Computed properties of CsRbSb2S4 (C2)

The starting structure is a calculated one from the Open Quantum Materials Database.

HSE06: hybrid DFT (our DFT code), gave the structure
r2SCAN: meta-GGA DFT (our DFT code), relaxed for itself
r2SCAN+D4+SOC: meta-GGA DFT (our DFT code), at the HSE06 geometry

Computing times, on virtual CPUs of a shared AMD EPYC server
Method | k-points | One run
HSE06 (our DFT code) | 4×4×4 | 1.7 min on 2 CPUs
HSE06 (VASP) | 4×4×4 | not given
r2SCAN (our DFT code) | 4×4×4 | 83 s on 1 CPU
r2SCAN+D4+SOC (our DFT code) | 4×4×4 | 73 s on 2 CPUs
HSEsol (our DFT code) | 3×3×3 | 91 s on 1 CPU
One run is the wall time to compute the 8-atom cell from scratch, at fixed geometry with those k-points, plus any analysis of its bands, orbitals and charges, which differs between methods. Semilocal runs correct the energies, forces and stresses of HSEsol (our DFT code) for a coarse k-mesh, and a single run's time leaves them out.

The formation energy's elemental references include the S8 molecule.

Property | Method and value
Band gap (eV) | HSE06 gives 2.60, r2SCAN gives 2.08, r2SCAN+D4+SOC gives 2.05
Formation energy (eV/atom) | HSE06 gives −0.800, r2SCAN gives −0.880
Volume per atom (Å³) | HSE06 gives 35.94, r2SCAN gives 35.34
Harmonic-mean electron mass (m_e) | r2SCAN gives 0.639, r2SCAN+D4+SOC gives 0.815
Harmonic-mean hole mass (m_e) | r2SCAN gives 1.86, r2SCAN+D4+SOC gives 1.94

In HSE06 the gap is nearly direct; the valence edge is mainly S p and Sb p.

At 0 K, PBEsol in our DFT code finds no imaginary vibration at the zone centre.

The crystal is monoclinic (C2). Its primitive cell in POSCAR format:
CsRbSb2S4
1.0
4.6031 -5.2227 0.011
4.6031 5.2227 0.011
-3.4474 0 5.9708
S Rb Sb Cs
4 1 2 1
Direct
0.6098 0.7712 0.4584
0.2288 0.3902 0.5416
0.4821 0.9022 0.961
0.0978 0.5179 0.039
0.7034 0.2966 0.5
0.4312 0.5688 0
0.2778 0.7222 0.5
0.0069 0.9931 0

Cs has 6 S at 3.51 to 3.53 Å; Rb has 6 S at 3.49 to 3.53 Å; Sb has 4 S at 2.42 to 2.77 Å.